Crystal record: Ca6CuPtAu (P312)

Ca6CuPtAu was modelled from Sr6Pt2Au (P-31m) by replacing Sr by Ca, then replacing 50% of the Pt by Cu in an ordered pattern.

The geometry is from r2SCAN (VASP, 500 eV cutoff) under symmetry constraints. Values from PBEsol (Quantum ESPRESSO) and the machine-learned potential PET-MAD-S 1.6 follow a separate relaxation.

Computing times, on virtual CPUs of a shared Intel Xeon server
Method | k-points | One run
r2SCAN (VASP) | 5×5×5 | not given
r2SCAN (GPAW) | 5×5×5 | 13 min on 8 CPUs
PBEsol (Quantum ESPRESSO) | 5×5×5 | not given
r2SCAN+rVV10 (VASP) | 5×5×5 | not given
OFR2 (VASP) | 5×5×5 | not given
PET-MAD-S 1.6 | n/a | under 1 s on 1 CPU
One run is the wall time to compute the 9-atom cell from scratch, at fixed geometry with those k-points, plus any analysis of its bands, orbitals and charges, which differs between methods.

The density of states is a broadened average over interpolated bands, and can be 20% or more from the value at the Fermi level itself.

Method | Formation energy (eV/atom) | Volume per atom (Å³) | Bulk modulus (GPa) | Density of states within 0.4 eV of E_F (states/eV per atom)
r2SCAN | −0.436 | 32.81 | n/a | 0.54
PBEsol | −0.368 | 31.53 | n/a | 0.57
PET-MAD-S 1.6 | −0.404 | 32.93 | 31 | n/a

It has no band gap in r2SCAN.

At 0 K, PET-MAD-S 1.6 finds no imaginary vibration in a supercell of 72 atoms.

{"space_group": "P312 (No. 149)", "abc_angstrom": [7.125, 7.125, 6.718], "angles": [90, 90, 120], "sites": [["Ca", "6l", 0.3405, 0.0073, 0.2427], ["Cu", "1c", 0.3333, 0.6667, 0], ["Pt", "1e", 0.6667, 0.3333, 0], ["Au", "1b", 0, 0, 0.5]]}